Computed properties of Hf2Ta2WC5 (Imm2)

This crystal was modelled from Ta4WC5 (Immm; itself made from TaC by substitution) by replacing 50% of the Ta by Hf in an ordered pattern.

How was it computed?
Structure relaxed by PBEsol in the program GPAW. Relaxed separately: the machine-learned potential PET-MAD-S 1.6.

Computing times, on virtual CPUs of a shared server
Method | k-points | One run
PBEsol (GPAW) | 10×10×10 | 6.9 min on 8 CPUs
PET-MAD-S 1.6 | n/a | under 1 s on 1 CPU
One run is the wall time to compute the 10-atom cell from scratch, at fixed geometry with those k-points, plus any analysis of its bands, orbitals and charges, which differs between methods.

The density of states is a broadened average over interpolated bands, and can be 20% or more from the value at the Fermi level itself. The formation energy's elemental references include diamond-cubic C.

What does the calculation predict?
Property | Method and value
Formation energy (eV/atom) | PBEsol gives −0.660, PET-MAD-S 1.6 gives −0.719
Volume per atom (Å³) | PBEsol gives 11.25, PET-MAD-S 1.6 gives 11.38
Bulk modulus (GPa) | PET-MAD-S 1.6 gives 258
Density of states within 0.4 eV of E_F (states/eV per atom) | PBEsol gives 0.30

It has no band gap in PBEsol.

What is known of its stability?
At 0 K, PET-MAD-S 1.6 finds it unstable, with imaginary vibration in a supercell of 80 atoms (down to 125i cm⁻¹). Its PBEsol energy of mixing from Ta4WC5 and Hf4WC5 in the Immm structure is −13 meV/atom.

Where are the atoms?
data_Hf2Ta2WC5
_symmetry_space_group_name_H-M 'Imm2'
_symmetry_Int_Tables_number 44
_cell_length_a 3.166
_cell_length_b 4.486
_cell_length_c 15.85
_cell_angle_alpha 90
_cell_angle_beta 90
_cell_angle_gamma 90
loop_
_atom_site_label
_atom_site_fract_x
_atom_site_fract_y
_atom_site_fract_z
C1 0.5 0 0.1997
C2 0 0.5 0.099
C3 0 0.5 0.497
C4 0.5 0 0.4043
C5 0 0.5 0.3
Ta1 0 0 0.6995
Hf1 0 0 0.0977
Ta2 0 0 0.9002
Hf2 0 0 0.3021
W1 0 0 0.5006